Relaxed structures: MnFe2Ni3

In MnFe2Ni3, every Ni atom was replaced by Co or Pt. Each began in the structure of MnFe2Ni3, and the atoms and the lattice relaxed within its symmetry.

MnFe2Ni3 (P2/m), spin-polarized, relaxed in r2SCAN (doubtful):
{"group": "P2/m", "cell": {"a": 4.238, "b": 2.662, "c": 6.186, "beta": 95.05}, "sites": [["Fe", "2m", 0.3561, 0, 0.159], ["Mn", "1c", 0, 0, 0.5], ["Ni", "1h", 0.5, 0.5, 0.5], ["Ni", "2n", 0.1468, 0.5, 0.8335]]}

MnFe2Pt3 (P2/m), spin-polarized, not the ground state, relaxed in PBEsol:
{"group": "P2/m", "cell": {"a": 4.577, "b": 2.73, "c": 6.565, "beta": 92.2}, "sites": [["Fe", "2m", 0.3478, 0, 0.158], ["Mn", "1c", 0, 0, 0.5], ["Pt", "1h", 0.5, 0.5, 0.5], ["Pt", "2n", 0.1578, 0.5, 0.8322]]}

MnFe2Pt3 (P2/m), spin-polarized, not the ground state, relaxed in r2SCAN:
{"group": "P2/m", "cell": {"a": 4.57, "b": 2.823, "c": 6.658, "beta": 94.11}, "sites": [["Fe", "2m", 0.3562, 0, 0.1546], ["Mn", "1c", 0, 0, 0.5], ["Pt", "1h", 0.5, 0.5, 0.5], ["Pt", "2n", 0.1515, 0.5, 0.8316]]}

MnFe2Pt3 (P2/m), held on the lattice of MnFe2Ni3, spin-polarized, relaxed in PBEsol (doubtful):
{"group": "P2/m", "cell": {"a": 4.317, "b": 2.461, "c": 6.075, "beta": 90.68}, "sites": [["Fe", "2m", 0.3328, 0, 0.8336], ["Mn", "1c", 0, 0, 0.5], ["Pt", "1h", 0.5, 0.5, 0.5], ["Pt", "2n", 0.1661, 0.5, 0.1668]]}
